Relaxed structures: Hf2Se3Te

One point defect at a time was put into Hf2Se3Te: Se vacancy (site 2 of 6); Hf vacancy (next to 6 Se); Cu interstitial. The perfect cell has 36 atoms. Its lattice was held, and the atoms relaxed.

Hf2Se3Te (Cm), relaxed in r2SCAN+D3(BJ):
{"group": "Cm", "cell": {"a": 14.404, "b": 3.81, "c": 13.181, "beta": 116.95}, "sites": [["Hf", "2a", 0.0026, 0.5, 0.7471], ["Hf", "2a", 0.0038, 0, 0.5009], ["Hf", "2a", 0.0052, 0, 0.0037], ["Hf", "2a", 0.0069, 0.5, 0.2574], ["Se", "2a", 0.1186, 0.5, 0.974], ["Se", "2a", 0.1214, 0, 0.727], ["Se", "2a", 0.1236, 0, 0.2279], ["Se", "2a", 0.1259, 0.5, 0.4805], ["Se", "2a", 0.3834, 0, 0.521], ["Se", "2a", 0.385, 0.5, 0.2778], ["Te", "2a", 0.3611, 0.5, 0.7628], ["Te", "2a", 0.3625, 0, 0.0199]]}

Hf2Se3Te (Cm), relaxed in rVV10:
{"group": "Cm", "cell": {"a": 14.415, "b": 3.849, "c": 13.33, "beta": 117.34}, "sites": [["Hf", "2a", 0.0022, 0, 0.4999], ["Hf", "2a", 0.0023, 0.5, 0.7468], ["Hf", "2a", 0.0071, 0, 0.005], ["Hf", "2a", 0.0075, 0.5, 0.2578], ["Se", "2a", 0.1221, 0.5, 0.9754], ["Se", "2a", 0.1233, 0, 0.7276], ["Se", "2a", 0.1274, 0, 0.2303], ["Se", "2a", 0.1279, 0.5, 0.4821], ["Se", "2a", 0.3793, 0, 0.519], ["Se", "2a", 0.3817, 0.5, 0.2752], ["Te", "2a", 0.3586, 0.5, 0.7623], ["Te", "2a", 0.3608, 0, 0.0186]]}

A neutral Se vacancy (site 2 of 6) in Hf2Se3Te (Cm), 36-atom cell, relaxed in r2SCAN+D3(BJ):
35
Lattice="7.2017 -5.7145 -0.0151 -7.2017 -5.7145 0.0151 -1.2535 -5.7145 -11.7477" pbc="T T T"
Se -3.116 -15.276 -11.456
Se -3.136 -11.429 -11.491
Se -3.116 -7.582 -11.456
Hf -1.302 -5.715 -11.386
Te -0.705 -13.334 -8.955
Te -0.705 -9.524 -8.955
Hf -2.809 -11.429 -8.845
Te -0.691 -5.715 -8.771
Hf 4.32 -9.489 -8.746
Hf -2.881 -7.654 -8.731
Se -4.713 -9.534 -8.585
Se 2.489 -7.61 -8.6
Se 2.503 -11.429 -8.534
Se -2.419 -11.429 -6.154
Se 4.755 -9.525 -6.141
Se -2.447 -7.618 -6.126
Hf -4.286 -9.575 -5.977
Hf 2.916 -7.569 -5.992
Hf 2.877 -11.429 -5.902
Se 1.027 -5.715 -5.661
Se 1.026 -9.502 -5.577
Se -6.176 -7.641 -5.562
Se -3.727 -9.644 -3.296
Se 3.475 -7.5 -3.311
Se -3.979 -5.715 -3.233
Hf 1.715 -9.253 -3.079
Hf -5.487 -7.89 -3.064
Hf 1.416 -5.715 -3.018
Se -0.371 -7.67 -2.711
Se -0.371 -3.759 -2.711
Te 2.033 -9.584 -0.273
Te 2.033 -1.845 -0.273
Te 2.091 -5.715 -0.233
Hf -0.055 -7.627 -0.041
Hf -0.055 -3.802 -0.041

A neutral Se vacancy (site 2 of 6) in Hf2Se3Te (Cm), 36-atom cell, relaxed in rVV10:
35
Lattice="7.2075 -5.774 -0.0591 -7.2075 -5.774 0.0591 -1.1829 -5.774 -11.8323" pbc="T T T"
Se -3.112 -11.548 -11.577
Se -3.096 -15.43 -11.548
Se -3.096 -7.666 -11.548
Hf -1.257 -5.774 -11.479
Te -0.623 -13.473 -9.014
Te -0.623 -9.623 -9.014
Hf -2.752 -11.548 -8.9
Hf 4.373 -9.585 -8.835
Hf -2.835 -7.737 -8.776
Te -0.616 -5.774 -8.835
Se 2.516 -7.688 -8.692
Se 2.53 -11.548 -8.625
Se -4.691 -9.634 -8.633
Se -2.338 -11.548 -6.162
Se 4.843 -9.623 -6.2
Se -2.365 -7.699 -6.141
Hf 2.968 -7.644 -6.051
Hf 2.928 -11.548 -5.957
Hf -4.239 -9.678 -5.991
Se 1.042 -5.774 -5.729
Se 1.038 -9.606 -5.643
Se -6.169 -7.716 -5.584
Se -3.675 -9.746 -3.27
Se 3.532 -7.576 -3.329
Se -3.912 -5.774 -3.209
Hf 1.745 -9.353 -3.116
Hf -5.463 -7.969 -3.057
Hf 1.42 -5.774 -3.048
Se -0.391 -7.755 -2.758
Se -0.391 -3.793 -2.758
Te 2.048 -9.685 -0.273
Te 2.048 -1.863 -0.273
Te 2.11 -5.774 -0.234
Hf -0.074 -7.708 -0.056
Hf -0.074 -3.84 -0.056

A neutral Hf vacancy (next to 6 Se) in Hf2Se3Te (Cm), 36-atom cell, relaxed in r2SCAN+D3(BJ):
35
Lattice="7.2017 -5.7145 -0.0151 -7.2017 -5.7145 0.0151 -1.2535 -5.7145 -11.7477" pbc="T T T"
Se -3.144 -15.239 -11.412
Se -3.167 -11.447 -11.425
Se -3.167 -7.602 -11.425
Te -0.614 -13.332 -9.024
Te -0.637 -9.524 -9.041
Te -0.614 -5.716 -9.024
Hf -2.847 -11.382 -8.669
Hf 4.408 -9.524 -8.738
Hf -2.847 -7.667 -8.669
Se 2.591 -11.414 -8.535
Se -4.575 -9.524 -8.511
Se 2.591 -7.635 -8.535
Se -2.278 -11.554 -6.178
Se 4.868 -9.524 -6.165
Se -2.278 -7.494 -6.178
Hf 3 -7.547 -5.847
Hf -4.202 -5.787 -5.832
Se 1.126 -9.524 -5.654
Se 1.122 -5.771 -5.651
Se -6.079 -7.563 -5.636
Se 3.296 -7.616 -3.199
Se -3.906 -5.717 -3.184
Se -3.989 -9.524 -3.055
Hf 1.422 -9.524 -3.078
Hf -5.784 -7.656 -3.133
Hf 1.418 -5.678 -3.148
Se -0.443 -11.408 -2.697
Se -0.443 -7.64 -2.697
Se -0.489 -3.81 -2.717
Te 2.045 -9.524 -0.18
Te 2.029 -5.683 -0.202
Te 2.029 -1.936 -0.202
Hf -0.137 -7.604 -0.109
Hf 7.065 -5.73 -0.124
Hf -0.193 -3.81 -0.11

A neutral Hf vacancy (next to 6 Se) in Hf2Se3Te (Cm), 36-atom cell, relaxed in rVV10:
35
Lattice="7.2075 -5.774 -0.0591 -7.2075 -5.774 0.0591 -1.1829 -5.774 -11.8323" pbc="T T T"
Se -3.102 -15.397 -11.497
Se -3.121 -11.56 -11.504
Se -3.121 -7.687 -11.504
Te -0.536 -13.472 -9.07
Te -0.555 -9.623 -9.08
Te -0.536 -5.774 -9.07
Hf 4.474 -9.623 -8.827
Hf -2.788 -11.498 -8.703
Hf -2.788 -7.748 -8.703
Se 2.621 -11.535 -8.632
Se 2.621 -7.711 -8.632
Se -4.558 -9.623 -8.544
Se -2.223 -11.657 -6.169
Se 4.934 -9.623 -6.212
Se -2.223 -7.59 -6.169
Hf 3.036 -7.626 -5.906
Hf -4.172 -5.847 -5.847
Se 1.125 -9.623 -5.727
Se -6.097 -7.635 -5.67
Se 1.11 -5.837 -5.729
Se 3.347 -7.698 -3.23
Se -3.86 -5.775 -3.171
Hf 1.444 -5.73 -3.19
Se -3.931 -9.623 -3.098
Hf 1.426 -9.623 -3.114
Hf -5.764 -7.743 -3.131
Se -0.5 -3.849 -2.756
Se -0.463 -11.531 -2.737
Se -0.463 -7.715 -2.737
Te 2.081 -9.623 -0.194
Hf 7.073 -5.792 -0.173
Te 2.068 -5.75 -0.212
Te 2.068 -1.949 -0.212
Hf -0.135 -7.681 -0.114
Hf -0.179 -3.849 -0.113

A neutral Cu interstitial in Hf2Se3Te (Cm), 36-atom cell, relaxed in r2SCAN+D3(BJ):
37
Lattice="7.2017 -5.7145 -0.0151 -7.2017 -5.7145 0.0151 -1.2535 -5.7145 -11.7477" pbc="T T T"
Se -3.158 -15.291 -11.401
Se -3.158 -11.48 -11.401
Se -3.159 -7.671 -11.415
Te -0.578 -13.385 -9.054
Te -0.671 -9.564 -8.941
Te -0.671 -5.777 -8.941
Hf 4.439 -9.567 -8.762
Hf -2.822 -7.671 -8.751
Hf -2.763 -11.489 -8.747
Se 2.565 -11.45 -8.543
Se -4.637 -9.606 -8.528
Se 2.602 -7.671 -8.512
Cu -1.261 -13.385 -6.622
Se -2.503 -7.671 -6.091
Se -2.417 -11.407 -6.024
Se 4.785 -9.649 -6.039
Hf 2.851 -11.474 -5.899
Hf -4.351 -9.582 -5.884
Hf 2.905 -7.671 -5.856
Se 1.008 -9.554 -5.651
Se 1.008 -5.788 -5.651
Se -6.235 -7.671 -5.612
Se -3.952 -9.562 -3.257
Se -3.952 -5.78 -3.257
Se 3.277 -7.671 -3.249
Hf 1.397 -9.59 -3.021
Hf 1.397 -5.752 -3.021
Hf -5.823 -7.671 -2.928
Se -0.477 -11.48 -2.661
Se -0.485 -7.671 -2.707
Se -0.477 -3.862 -2.661
Te 2.051 -9.569 -0.239
Te 2.051 -5.773 -0.239
Te 2.067 -1.956 -0.199
Hf -0.119 -7.671 -0.124
Hf 7.106 -5.765 -0.039
Hf -0.096 -3.862 -0.024

A neutral Cu interstitial in Hf2Se3Te (Cm), 36-atom cell, relaxed in rVV10:
37
Lattice="7.2075 -5.774 -0.0591 -7.2075 -5.774 0.0591 -1.1829 -5.774 -11.8323" pbc="T T T"
Se -3.134 -15.452 -11.484
Se -3.134 -11.597 -11.484
Se -3.132 -7.751 -11.5
Te -0.477 -13.525 -9.147
Te -0.584 -9.664 -9
Te -0.584 -5.837 -9
Hf -2.701 -11.616 -8.787
Hf 4.506 -9.659 -8.846
Hf -2.766 -7.751 -8.797
Se 2.601 -11.566 -8.636
Se -4.607 -9.709 -8.577
Se 2.634 -7.751 -8.601
Cu -1.262 -13.525 -6.719
Se 4.869 -9.776 -6.076
Se -2.423 -7.751 -6.102
Hf 2.896 -11.596 -5.957
Se -2.339 -11.499 -6.017
Hf -4.312 -9.68 -5.898
Hf 2.962 -7.751 -5.904
Se 1.024 -9.649 -5.718
Se 1.024 -5.853 -5.718
Se -6.211 -7.751 -5.62
Se 3.335 -7.751 -3.263
Se -3.9 -9.663 -3.227
Se -3.9 -5.838 -3.227
Hf 1.417 -9.695 -3.056
Hf 1.417 -5.807 -3.056
Hf -5.805 -7.751 -2.902
Se -0.511 -7.751 -2.769
Se -0.496 -11.601 -2.703
Se -0.496 -3.9 -2.703
Te 2.065 -9.664 -0.24
Hf -0.154 -7.751 -0.163
Te 2.065 -5.837 -0.24
Te 2.089 -1.977 -0.186
Hf 7.093 -5.824 -0.093
Hf -0.115 -3.903 -0.034
